Relaxed structures: C18H16O4S2

Hydrostatic pressure was applied to C18H16O4S2. The atoms and the lattice relaxed at each pressure.

C18H16O4S2 (P21/c), relaxed in HSE06+D3 (VASP):
{"group": "P2_1/c", "cell": {"a": 12.038, "b": 8.773, "c": 7.756, "beta": 98.32}, "sites": [["C", "4e", 0.0492, 0.5388, 0.528], ["C", "4e", 0.0889, 0.0634, 0.7678], ["C", "4e", 0.1313, 0.5255, 0.4133], ["C", "4e", 0.1509, 0.0882, 0.6319], ["C", "4e", 0.2396, 0.5872, 0.4247], ["C", "4e", 0.2564, 0.0243, 0.6428], ["C", "4e", 0.2893, 0.1349, 0.376], ["C", "4e", 0.3018, 0.5624, 0.2913], ["C", "4e", 0.4567, 0.7033, 0.4324], ["H", "4e", 0.1163, 0.1551, 0.5197], ["H", "4e", 0.211, 0.0955, 0.3004], ["H", "4e", 0.2732, 0.6554, 0.5363], ["H", "4e", 0.2783, 0.2482, 0.9189], ["H", "4e", 0.3559, 0.1313, 0.2952], ["H", "4e", 0.4079, 0.6949, 0.9514], ["H", "4e", 0.4619, 0.2384, 0.0982], ["H", "4e", 0.468, 0.6355, 0.5521], ["O", "4e", 0.3244, 0.0379, 0.5194], ["O", "4e", 0.4068, 0.6154, 0.2883], ["S", "4e", 0.0449, 0.6325, 0.7219]]}

C18H16O4S2 (P21/c), relaxed in rVV10 (our DFT code):
{"group": "P2_1/c", "cell": {"a": 12.004, "b": 8.596, "c": 7.702, "beta": 98.38}, "sites": [["C", "4e", 0.0501, 0.5392, 0.528], ["C", "4e", 0.0897, 0.0651, 0.7632], ["C", "4e", 0.1328, 0.5249, 0.4124], ["C", "4e", 0.1515, 0.0886, 0.6242], ["C", "4e", 0.2425, 0.5877, 0.4252], ["C", "4e", 0.2585, 0.0229, 0.6362], ["C", "4e", 0.2908, 0.1334, 0.3617], ["C", "4e", 0.3051, 0.5634, 0.289], ["C", "4e", 0.4633, 0.7036, 0.4382], ["H", "4e", 0.1158, 0.1551, 0.5092], ["H", "4e", 0.2111, 0.0923, 0.2876], ["H", "4e", 0.2765, 0.6561, 0.5397], ["H", "4e", 0.2807, 0.2462, 0.9048], ["H", "4e", 0.3578, 0.1269, 0.2797], ["H", "4e", 0.4141, 0.6921, 0.9581], ["H", "4e", 0.454, 0.2386, 0.0915], ["H", "4e", 0.4728, 0.631, 0.5573], ["O", "4e", 0.3275, 0.0342, 0.5099], ["O", "4e", 0.4126, 0.6158, 0.2871], ["S", "4e", 0.0469, 0.637, 0.7265]]}

C18H16O4S2 (P21/c), relaxed in r2SCAN+D3(BJ) (our DFT code):
{"group": "P2_1/c", "cell": {"a": 11.99, "b": 8.671, "c": 7.686, "beta": 98.9}, "sites": [["C", "4e", 0.0499, 0.539, 0.5282], ["C", "4e", 0.0888, 0.0659, 0.7658], ["C", "4e", 0.132, 0.5243, 0.4137], ["C", "4e", 0.1502, 0.0909, 0.6284], ["C", "4e", 0.2411, 0.5869, 0.4261], ["C", "4e", 0.2565, 0.0258, 0.6403], ["C", "4e", 0.2879, 0.138, 0.371], ["C", "4e", 0.3029, 0.562, 0.2909], ["C", "4e", 0.459, 0.7036, 0.4357], ["H", "4e", 0.1146, 0.1582, 0.5147], ["H", "4e", 0.2087, 0.0982, 0.295], ["H", "4e", 0.275, 0.6561, 0.5391], ["H", "4e", 0.2771, 0.2443, 0.9163], ["H", "4e", 0.3544, 0.1345, 0.2898], ["H", "4e", 0.4095, 0.6941, 0.9545], ["H", "4e", 0.4591, 0.239, 0.0938], ["H", "4e", 0.4698, 0.6336, 0.5557], ["O", "4e", 0.3246, 0.0389, 0.5161], ["O", "4e", 0.4086, 0.6154, 0.2877], ["S", "4e", 0.0468, 0.6361, 0.7245]]}

C18H16O4S2 (P21/c), relaxed in LDA (CP2K):
{"group": "P2_1/c", "cell": {"a": 11.723, "b": 8.281, "c": 7.639, "beta": 99.27}, "sites": [["C", "4e", 0.0513, 0.5403, 0.5283], ["C", "4e", 0.0874, 0.0662, 0.7627], ["C", "4e", 0.1336, 0.5258, 0.4124], ["C", "4e", 0.148, 0.09, 0.6226], ["C", "4e", 0.2451, 0.5898, 0.4244], ["C", "4e", 0.2565, 0.0222, 0.6338], ["C", "4e", 0.2858, 0.1377, 0.3621], ["C", "4e", 0.3061, 0.5658, 0.2866], ["C", "4e", 0.4675, 0.7074, 0.4348], ["H", "4e", 0.1101, 0.1589, 0.5057], ["H", "4e", 0.2037, 0.0958, 0.2845], ["H", "4e", 0.2744, 0.2379, 0.9077], ["H", "4e", 0.2828, 0.6604, 0.5399], ["H", "4e", 0.3539, 0.1352, 0.2787], ["H", "4e", 0.417, 0.6854, 0.9607], ["H", "4e", 0.4487, 0.2481, 0.0949], ["H", "4e", 0.4808, 0.6298, 0.5539], ["O", "4e", 0.3241, 0.034, 0.5071], ["O", "4e", 0.4143, 0.6202, 0.2836], ["S", "4e", 0.0501, 0.64, 0.7264]]}

C18H16O4S2 (P21/c), at 2 GPa, relaxed in HSE06+D3 (VASP):
{"group": "P2_1/c", "cell": {"a": 11.648, "b": 8.314, "c": 7.508, "beta": 99.48}, "sites": [["C", "4e", 0.0515, 0.5398, 0.5296], ["C", "4e", 0.0877, 0.0663, 0.7592], ["C", "4e", 0.1348, 0.5246, 0.4116], ["C", "4e", 0.148, 0.0885, 0.6157], ["C", "4e", 0.2472, 0.5884, 0.4243], ["C", "4e", 0.2566, 0.0202, 0.6268], ["C", "4e", 0.2881, 0.1346, 0.3505], ["C", "4e", 0.3077, 0.5653, 0.2836], ["C", "4e", 0.471, 0.7079, 0.4318], ["H", "4e", 0.1094, 0.1558, 0.4977], ["H", "4e", 0.2044, 0.1011, 0.2724], ["H", "4e", 0.283, 0.2425, 0.8993], ["H", "4e", 0.2849, 0.6569, 0.5419], ["H", "4e", 0.355, 0.126, 0.2659], ["H", "4e", 0.4222, 0.6839, 0.9517], ["H", "4e", 0.4448, 0.2425, 0.0988], ["H", "4e", 0.4824, 0.6351, 0.5546], ["O", "4e", 0.323, 0.028, 0.4958], ["O", "4e", 0.4168, 0.6182, 0.2808], ["S", "4e", 0.0501, 0.6388, 0.7298]]}

C18H16O4S2 (P21/c), at 2 GPa, relaxed in rVV10 (our DFT code):
{"group": "P2_1/c", "cell": {"a": 11.68, "b": 8.245, "c": 7.497, "beta": 99.72}, "sites": [["C", "4e", 0.0521, 0.5399, 0.5295], ["C", "4e", 0.0881, 0.0678, 0.7567], ["C", "4e", 0.1356, 0.5237, 0.4117], ["C", "4e", 0.1477, 0.0886, 0.6111], ["C", "4e", 0.2486, 0.5882, 0.4257], ["C", "4e", 0.2571, 0.0187, 0.6233], ["C", "4e", 0.2885, 0.1344, 0.3427], ["C", "4e", 0.3091, 0.566, 0.2831], ["C", "4e", 0.475, 0.7079, 0.437], ["H", "4e", 0.1083, 0.1553, 0.4911], ["H", "4e", 0.2043, 0.1003, 0.2642], ["H", "4e", 0.2839, 0.2413, 0.8932], ["H", "4e", 0.2864, 0.6566, 0.5455], ["H", "4e", 0.356, 0.1247, 0.2584], ["H", "4e", 0.426, 0.6822, 0.956], ["H", "4e", 0.44, 0.2419, 0.0927], ["H", "4e", 0.485, 0.6325, 0.5598], ["O", "4e", 0.3241, 0.0244, 0.4905], ["O", "4e", 0.42, 0.6178, 0.2808], ["S", "4e", 0.0518, 0.6423, 0.733]]}

C18H16O4S2 (P21/c), at 2 GPa, relaxed in LDA (CP2K):
{"group": "P2_1/c", "cell": {"a": 11.375, "b": 8.011, "c": 7.439, "beta": 100.67}, "sites": [["C", "4e", 0.0536, 0.5408, 0.5298], ["C", "4e", 0.0856, 0.069, 0.7561], ["C", "4e", 0.1368, 0.5239, 0.4115], ["C", "4e", 0.1435, 0.0898, 0.609], ["C", "4e", 0.2519, 0.5899, 0.424], ["C", "4e", 0.2542, 0.017, 0.6193], ["C", "4e", 0.2839, 0.1364, 0.3414], ["C", "4e", 0.3097, 0.5694, 0.2786], ["C", "4e", 0.4796, 0.7142, 0.4284], ["H", "4e", 0.1015, 0.159, 0.4874], ["H", "4e", 0.1951, 0.1073, 0.2614], ["H", "4e", 0.2829, 0.2356, 0.8949], ["H", "4e", 0.2936, 0.6612, 0.544], ["H", "4e", 0.351, 0.1256, 0.2534], ["H", "4e", 0.4276, 0.6774, 0.9595], ["H", "4e", 0.4366, 0.2406, 0.6062], ["H", "4e", 0.4987, 0.6319, 0.5494], ["O", "4e", 0.3191, 0.0212, 0.4852], ["O", "4e", 0.4206, 0.6256, 0.2727], ["S", "4e", 0.0556, 0.645, 0.7325]]}

C18H16O4S2 (P21/c), at 4 GPa, relaxed in HSE06+D3 (VASP):
{"group": "P2_1/c", "cell": {"a": 11.385, "b": 8.035, "c": 7.431, "beta": 100.29}, "sites": [["C", "4e", 0.0533, 0.5403, 0.5303], ["C", "4e", 0.0865, 0.069, 0.7564], ["C", "4e", 0.1374, 0.5232, 0.4113], ["C", "4e", 0.1448, 0.0887, 0.6085], ["C", "4e", 0.2524, 0.5886, 0.424], ["C", "4e", 0.2552, 0.0164, 0.6187], ["C", "4e", 0.2853, 0.1329, 0.3389], ["C", "4e", 0.3108, 0.5681, 0.2787], ["C", "4e", 0.4806, 0.7124, 0.4276], ["H", "4e", 0.1032, 0.1562, 0.4883], ["H", "4e", 0.1966, 0.1071, 0.2632], ["H", "4e", 0.2879, 0.2403, 0.8911], ["H", "4e", 0.2932, 0.6575, 0.5438], ["H", "4e", 0.3502, 0.1175, 0.2498], ["H", "4e", 0.4313, 0.6766, 0.9512], ["H", "4e", 0.4345, 0.2493, 0.1052], ["H", "4e", 0.4947, 0.6351, 0.5505], ["O", "4e", 0.3193, 0.0187, 0.483], ["O", "4e", 0.4221, 0.6221, 0.2738], ["S", "4e", 0.0541, 0.6429, 0.7323]]}

C18H16O4S2 (P21/c), at 4 GPa, relaxed in r2SCAN+D3(BJ) (our DFT code):
{"group": "P2_1/c", "cell": {"a": 11.35, "b": 7.982, "c": 7.414, "beta": 100.6}, "sites": [["C", "4e", 0.054, 0.5401, 0.5304], ["C", "4e", 0.0866, 0.0705, 0.7555], ["C", "4e", 0.1383, 0.5217, 0.4124], ["C", "4e", 0.1441, 0.0898, 0.6069], ["C", "4e", 0.254, 0.588, 0.4257], ["C", "4e", 0.2552, 0.0163, 0.6177], ["C", "4e", 0.2848, 0.1337, 0.3373], ["C", "4e", 0.3118, 0.5681, 0.279], ["C", "4e", 0.4827, 0.7133, 0.4287], ["H", "4e", 0.1018, 0.1568, 0.4857], ["H", "4e", 0.1957, 0.1084, 0.2608], ["H", "4e", 0.2876, 0.2397, 0.892], ["H", "4e", 0.295, 0.6574, 0.5462], ["H", "4e", 0.35, 0.1185, 0.2487], ["H", "4e", 0.4319, 0.2493, 0.1036], ["H", "4e", 0.4332, 0.675, 0.9512], ["H", "4e", 0.4959, 0.6353, 0.5518], ["O", "4e", 0.319, 0.0168, 0.4812], ["O", "4e", 0.4237, 0.6221, 0.2732], ["S", "4e", 0.0558, 0.6451, 0.7338]]}

C18H16O4S2 (P21/c), at 4 GPa, relaxed in LDA (CP2K):
{"group": "P2_1/c", "cell": {"a": 11.131, "b": 7.754, "c": 7.402, "beta": 100.8}, "sites": [["C", "4e", 0.0553, 0.5407, 0.5301], ["C", "4e", 0.0853, 0.0717, 0.7543], ["C", "4e", 0.1398, 0.5216, 0.4112], ["C", "4e", 0.1414, 0.0897, 0.6033], ["C", "4e", 0.2536, 0.0126, 0.6114], ["C", "4e", 0.2574, 0.5892, 0.4225], ["C", "4e", 0.2825, 0.1305, 0.3294], ["C", "4e", 0.3131, 0.5722, 0.2726], ["C", "4e", 0.4888, 0.7197, 0.4193], ["H", "4e", 0.0966, 0.1584, 0.4804], ["H", "4e", 0.1873, 0.1149, 0.2599], ["H", "4e", 0.2957, 0.237, 0.8823], ["H", "4e", 0.3022, 0.66, 0.5439], ["H", "4e", 0.3426, 0.1047, 0.231], ["H", "4e", 0.4278, 0.231, 0.6197], ["H", "4e", 0.4359, 0.6707, 0.9561], ["H", "4e", 0.4883, 0.1326, 0.9614], ["O", "4e", 0.316, 0.01, 0.4725], ["O", "4e", 0.4257, 0.6304, 0.2632], ["S", "4e", 0.0588, 0.6485, 0.7335]]}
